Relaxed structures: Ag3AsO4

In Ag3AsO4, a fraction x of the As atoms was replaced by Sb. Every composition used one cell of 16 atoms with 2 of these sites, and the atoms and the lattice relaxed.

Ag3AsO4 (P-43n), relaxed in LDA (VASP):
{"group": "P-43n", "cell": {"a": 6.005}, "sites": [["Ag", "6c", 0, 0.25, 0.5], ["As", "2a", 0, 0, 0], ["O", "8e", 0.1656, 0.1656, 0.1656]]}

Ag3AsO4 (P-43n), relaxed in TPSS (VASP):
{"group": "P-43n", "cell": {"a": 6.171}, "sites": [["Ag", "6c", 0, 0.25, 0.5], ["As", "2a", 0, 0, 0], ["O", "8e", 0.1625, 0.1625, 0.1625]]}

Ag3AsO4 (P-43n), relaxed in mBEEF (VASP):
{"group": "P-43n", "cell": {"a": 6.241}, "sites": [["Ag", "6c", 0, 0.25, 0.5], ["As", "2a", 0, 0, 0], ["O", "8e", 0.1582, 0.1582, 0.1582]]}

Ag6SbAsO8 (P23), relaxed in LDA (VASP):
{"group": "P23", "cell": {"a": 6.062}, "sites": [["Ag", "6h", 0, 0.2546, 0.5], ["As", "1b", 0.5, 0.5, 0.5], ["O", "4e", 0.1827, 0.1827, 0.1827], ["O", "4e", 0.3354, 0.3354, 0.6646], ["Sb", "1a", 0, 0, 0]]}

Ag6SbAsO8 (P23), relaxed in TPSS (VASP):
{"group": "P23", "cell": {"a": 6.23}, "sites": [["Ag", "6h", 0, 0.2556, 0.5], ["As", "1b", 0.5, 0.5, 0.5], ["O", "4e", 0.1784, 0.1784, 0.1784], ["O", "4e", 0.3386, 0.3386, 0.6614], ["Sb", "1a", 0, 0, 0]]}

Ag6SbAsO8 (P23), relaxed in mBEEF (VASP):
{"group": "P23", "cell": {"a": 6.311}, "sites": [["Ag", "6h", 0, 0.2589, 0.5], ["As", "1b", 0.5, 0.5, 0.5], ["O", "4e", 0.1733, 0.1733, 0.1733], ["O", "4e", 0.3432, 0.3432, 0.6568], ["Sb", "1a", 0, 0, 0]]}

Ag6SbAsO8 (P23), relaxed in HSE06 (our DFT code):
{"group": "P23", "cell": {"a": 6.264}, "sites": [["Ag", "6h", 0, 0.2587, 0.5], ["As", "1b", 0.5, 0.5, 0.5], ["O", "4e", 0.1732, 0.1732, 0.1732], ["O", "4e", 0.3434, 0.3434, 0.6566], ["Sb", "1a", 0, 0, 0]]}

Ag6SbAsO8 (P23), relaxed in HISS (our DFT code):
{"group": "P23", "cell": {"a": 6.231}, "sites": [["Ag", "6h", 0, 0.2587, 0.5], ["As", "1b", 0.5, 0.5, 0.5], ["O", "4e", 0.1723, 0.1723, 0.1723], ["O", "4e", 0.344, 0.344, 0.656], ["Sb", "1a", 0, 0, 0]]}

Ag3SbO4 (P-43n), relaxed in HSE06 (our DFT code):
{"group": "P-43n", "cell": {"a": 6.33}, "sites": [["Ag", "6c", 0, 0.25, 0.5], ["O", "8e", 0.1717, 0.1717, 0.1717], ["Sb", "2a", 0, 0, 0]]}

Ag3SbO4 (P-43n), relaxed in HISS (our DFT code):
{"group": "P-43n", "cell": {"a": 6.298}, "sites": [["Ag", "6c", 0, 0.25, 0.5], ["O", "8e", 0.1708, 0.1708, 0.1708], ["Sb", "2a", 0, 0, 0]]}
